Monoclinic In2GaAl2BAs6 from first principles

This crystal was modelled from Ga3Al2BAs6 (Cm; itself made from AlAs by substitution) by replacing 66.7% of the Ga by In in an ordered pattern.

Structure relaxed by HSE06 in the program VASP. Relaxed separately: r2SCAN (VASP) and the machine-learned potential PET-OMAD-S.

Computing times, on virtual CPUs of a shared Intel Xeon server
Method | k-points | One run
HSE06 (VASP) | 3×2×3 | 5 min on 16 CPUs
r2SCAN (VASP) | 7×4×7 | 3.5 min on 8 CPUs
PET-OMAD-S | n/a | under 1 s on 1 CPU
One run is the wall time to compute the 12-atom cell from scratch, at fixed geometry with those k-points, plus any analysis of its bands, orbitals and charges, which differs between methods. Semilocal runs correct the energies, forces and stresses of HSE06 (VASP) for a coarse k-mesh, and a single run's time leaves them out.

The HSE06 k-mesh is coarse, which can put its gap about 0.1 eV off.

The crystal is monoclinic (Cm). Its primitive cell in extended XYZ format, in Å:
12
Lattice="0 3.9837 0 -2.3959 0 6.5792 10.4582 -1.9918 -0.1144" pbc="T T T"
B 4.587 0 6.479
Al 1.187 1.992 6.481
Al 2.303 0 3.343
In -0.014 0 0.063
In 5.725 1.992 3.19
Ga 9.212 0 3.089
As 8.943 0 0.668
As 5.988 1.992 0.528
As 2.511 0 0.889
As 8.185 1.992 3.965
As 4.511 0 4.376
As 1.063 1.992 4.017

Band gap (eV): HSE06 gives 0.81, r2SCAN gives 0.38
Formation energy (eV/atom): HSE06 gives −0.309, r2SCAN gives −0.314, PET-OMAD-S gives −0.159
Volume per atom (Å³): HSE06 gives 22.75, r2SCAN gives 22.85, PET-OMAD-S gives 22.69
Bulk modulus (GPa): PET-OMAD-S gives 66
Harmonic-mean electron mass (m_e): r2SCAN gives 0.085

In HSE06 the gap is direct; the valence edge is mainly As p. PBEsol in the program VASP disagrees on the band gap, giving 0.10 eV. SOGGA11 typically makes a semiconductor's gap 1.0 eV too narrow. SOGGA11 in the program VASP disagrees on the band gap, giving 0.11 eV. The tight-binding model GFN1-xTB has no result, as it failed a test of convergence.

At 0 K, PET-OMAD-S finds no imaginary vibration in a supercell of 24 atoms. Its HSE06 energy of mixing from Ga3Al2BAs6 and In3Al2BAs6 in the Cm structure is −13 meV/atom.